Hexagonal Tm2Co12As7 from first principles

The starting structure is that of Sc2Mn12P7 (P-6), with Sc replaced by Tm, Mn replaced by Co, and P replaced by As.

VASP relaxed the atoms and the lattice in PBE, with PBE PAW potentials (Co, As, Tm_3), a 520 eV cutoff, Gaussian smearing of 0.1 eV and 3×3×7 k-points along the computed cell's own vectors. The spins are collinear and spin–orbit coupling is left out, so no moment has an orbital part. An atom's moment is the part within a sphere round it, so the atoms' moments needn't add up to the cell's. In a test, such moments on V to Ni lay typically 0.2 to 0.4 μB from measured ordered moments. In a test, a search of spin orders like the one below ended with antiparallel spins for three in four known antiferromagnets, and with parallel ones for seven in eight ferromagnets.

Computing times, on virtual CPUs of a shared server
Method | k-points | Work | Runs | Total CPU time
PBE (VASP) | 3×3×7 | 1 cell of 21 atoms, relaxed | 4 | 2.9 h
A total includes any relaxation, mostly from another method's geometry, and further runs for band edges, spin states, other properties or references, whose cells and meshes can differ.

The 4f electrons of Tm are frozen in the core, as in Tm³⁺, so no computed moment includes theirs. By Hund's rules the free ion has 7 μB, from spin and orbit together, and a crystal's field can lower that. The PBE formation energy is against the pure elements, each relaxed by the same method, and has no fitted corrections. In a test on known compounds, such values lay typically 0.05 eV per atom from measured enthalpies, and over 0.18 in one case of ten. It doesn't show whether the crystal is stable against other compounds.

The crystal is hexagonal (P-6). Its 21-atom cell in POSCAR format:
Tm2Co12As7
1.0
9.3399 0 0
-4.67 8.0886 0
0 0 3.7038
Co As Tm
12 7 2
Direct
0.392 0.2896 0
0.8975 0.608 0
0.7104 0.1025 0
0.6102 0.7888 0
0.1786 0.3898 0
0.2112 0.8214 0
0.7665 0.7196 0.5
0.9531 0.2335 0.5
0.2804 0.0469 0.5
0.436 0.5382 0.5
0.1022 0.564 0.5
0.4618 0.8978 0.5
0.6243 0.5495 0
0.9252 0.3757 0
0.4505 0.0748 0
0.7403 0.9598 0.5
0.2195 0.2597 0.5
0.0402 0.7805 0.5
0.3333 0.6667 0
0 0 0
0.6667 0.3333 0.5

Spin moments in μB, without the 4f electrons of Tm, in the same order of atoms:
PBE: 0.46 0.46 0.46 0.31 0.31 0.31 0.24 0.24 0.24 0.95 0.95 0.95 −0.01 −0.01 −0.01 −0.01 −0.01 −0.01 −0.03 −0.02 −0.01

Net spin moment of the 21-atom cell, without the 4f electrons of Tm: PBE gives 5.57 μB
Formation energy: PBE gives −0.459 eV/atom
Volume: PBE gives 13.32 Å³ per atom

In PBE the state given has parallel spins, and no gap or one of under 0.1 eV. Its spins started with sizes of 2.5 μB on Co. The crystal was first relaxed from a start with parallel spins, and two other patterns of signs were then tried at that geometry. The first state is the one given. The nearest other had antiparallel spins that don't cancel, with a net moment of 2.06 μB for this cell, and lay 9 meV per atom of Co above it. So small a difference leaves the true order open. The relaxation kept the symmetry of the atoms and their starting spins. Any distortions of under 0.02 Å were then averaged out.